Relaxed structures: W2MoN3

In W2MoN3, every Mo atom was replaced by Cr or Ta. Each began in the structure of W2MoN3, and the atoms and the lattice relaxed within its symmetry.

W2MoN3 (P-6m2), relaxed in PBE (VASP):
{"group": "P-6m2", "cell": {"a": 2.874, "c": 8.682}, "sites": [["Mo", "1b", 0, 0, 0.5], ["N", "1e", "2/3", "1/3", 0], ["N", "2i", "2/3", "1/3", 0.3247], ["W", "2g", 0, 0, 0.1669]]}

W2MoN3 (P-6m2), relaxed in WC (SIESTA):
{"group": "P-6m2", "cell": {"a": 2.857, "c": 8.619}, "sites": [["Mo", "1b", 0, 0, 0.5], ["N", "1e", "2/3", "1/3", 0], ["N", "2i", "2/3", "1/3", 0.3261], ["W", "2g", 0, 0, 0.1671]]}

W2TaN3 (P-6m2), relaxed in PBE (VASP):
{"group": "P-6m2", "cell": {"a": 2.903, "c": 8.685}, "sites": [["N", "1e", "2/3", "1/3", 0], ["N", "2i", "2/3", "1/3", 0.3316], ["Ta", "1b", 0, 0, 0.5], ["W", "2g", 0, 0, 0.1653]]}

W2TaN3 (P-6m2), relaxed in WC (SIESTA):
{"group": "P-6m2", "cell": {"a": 2.884, "c": 8.621}, "sites": [["N", "1e", "2/3", "1/3", 0], ["N", "2i", "2/3", "1/3", 0.332], ["Ta", "1b", 0, 0, 0.5], ["W", "2g", 0, 0, 0.1655]]}

W2CrN3 (P-6m2), held on the lattice of W2MoN3, spin-polarized, relaxed in PBE (VASP):
{"group": "P-6m2", "cell": {"a": 2.874, "c": 8.682}, "sites": [["Cr", "1b", 0, 0, 0.5], ["N", "1e", "2/3", "1/3", 0], ["N", "2i", "2/3", "1/3", 0.3238], ["W", "2g", 0, 0, 0.17]]}
